Crystal record: Ru4Ni2Al5Ga (I4/mmm)

This crystal was derived from Ru2RhAl3 (P4/mmm) by replacing Rh by Ni, then replacing 16.7% of the Al by Ga in an ordered pattern.

How was it computed?
The geometry is from PBEsol (420 eV cutoff) under symmetry constraints. Values from the machine-learned potential PET-OMat-S and r2SCAN follow a separate relaxation.

Computing times, on virtual CPUs of a shared AMD EPYC server
Method | k-points | One run
PBEsol | 8×8×8 | 55 s on 1 CPU
r2SCAN | 8×8×8 | 40 s on 1 CPU
PET-OMat-S | n/a | under 1 s on 1 CPU
One run is the wall time to compute the 12-atom cell from scratch, at fixed geometry with those k-points, plus any analysis of its bands, orbitals and charges, which differs between methods.

PBEsol: This metal's phonons change too much with the k-mesh or smearing to give. The properties listed below are for a state with no moment on Ni. The density of states is a broadened average over interpolated bands, and can be 20% or more from the value at the Fermi level itself.

Where are the atoms?
The crystal is tetragonal (I4/mmm). Its primitive cell in extended XYZ format, in Å:
12
Lattice="-2.9726 2.9726 0 -2.9726 -2.9726 0 2.9726 0 8.6785" pbc="T T T"
Ga -1.486 -1.486 4.339
Al -1.486 1.486 4.339
Al -1.486 -1.486 1.416
Al -1.486 1.486 1.427
Al -1.486 -1.486 7.262
Al -1.486 1.486 7.251
Ru 0 0 2.827
Ru -2.973 0 2.827
Ru 0 0 5.852
Ru -2.973 0 5.852
Ni 0 0 0
Ni -2.973 0 0

What does the calculation predict?
Property | Method and value
Formation energy (eV/atom) | PBEsol gives −0.617, PET-OMat-S gives −0.605, r2SCAN gives −0.670
Volume per atom (Å³) | PBEsol gives 12.78, PET-OMat-S gives 13.16, r2SCAN gives 12.86
Bulk modulus (GPa) | PBEsol gives 201, PET-OMat-S gives 178, r2SCAN gives 202
Density of states within 0.4 eV of E_F (states/eV per atom) | PBEsol gives 0.58, r2SCAN gives 0.54

It has no band gap in PBEsol, and the states at the Fermi level are mainly Ru d.

What is known of its stability?
At 0 K, PBEsol finds no imaginary vibration at the zone centre.